Ba4Sc4AsP3 (I4mm)

Ba4Sc4AsP3 was built from BaScAs (P4/nmm) by replacing 75% of the As by P in an ordered pattern.

How was it computed?
We optimised the atoms and lattice with plane-wave r2SCAN in our DFT code, keeping the symmetry. For comparison we relaxed it with the hybrid HISS (our DFT code), PBEsol (our DFT code) and the machine-learned potential MACE-MPA-0.

Computing times, on virtual CPUs of a shared Intel Xeon server
Method | k-points | One run
r2SCAN (our DFT code) | 6×6×6 | 3.1 min on 2 CPUs
PBEsol (our DFT code) | 6×6×6 | 3.4 min on 1 CPU
MS-PBEl (VASP) | 6×6×6 | not given
HISS (our DFT code) | 6×6×6 | 2.5 min on 12 CPUs
MACE-MPA-0 | n/a | under 1 s on 1 CPU
One run is the wall time to compute the 12-atom cell from scratch, at fixed geometry with those k-points, plus any analysis of its bands, orbitals and charges, which differs between methods.

The formation energy's elemental references include orthorhombic P. HISS tends to make a metal's bands too wide and its moments too large, so a GGA is often nearer to measurement. HISS is a doubly range-separated hybrid on PBE, with exact exchange only at middle range. The density of states is a broadened average over interpolated bands, and can be 20% or more from the value at the Fermi level itself.

What does the calculation predict?
Property | r2SCAN | HISS | PBEsol | MACE-MPA-0
Formation energy (eV/atom) | −1.113 | n/a | −0.985 | −0.965
Volume per atom (Å³) | 32.71 | 32.38 | 30.78 | 32.65
Bulk modulus (GPa) | n/a | n/a | 25 | 35
Density of states within 0.4 eV of E_F (states/eV per atom) | 0.87 | 0.47 | 1.05 | n/a
Shear modulus (GPa) | n/a | n/a | 13 | 9
Debye temperature from elasticity (K) | n/a | n/a | 193 | 161

It has no band gap in r2SCAN. It has none in HISS either.

What is known of its stability?
At 0 K, r2SCAN finds no imaginary vibration at the zone centre.

Where are the atoms?
data_Ba4Sc4AsP3
_symmetry_space_group_name_H-M 'I4mm'
_symmetry_Int_Tables_number 107
_cell_length_a 6.063
_cell_length_b 6.063
_cell_length_c 21.354
_cell_angle_alpha 90
_cell_angle_beta 90
_cell_angle_gamma 90
loop_
_atom_site_label
_atom_site_fract_x
_atom_site_fract_y
_atom_site_fract_z
Sc1 0.2492 0.2492 0.2489
P1 0 0.5 0.1734
P2 0 0 0.3252
As1 0 0 0.8309
Ba1 0 0.5 0.4007
Ba2 0 0 0.6005
Ba3 0 0 0.0995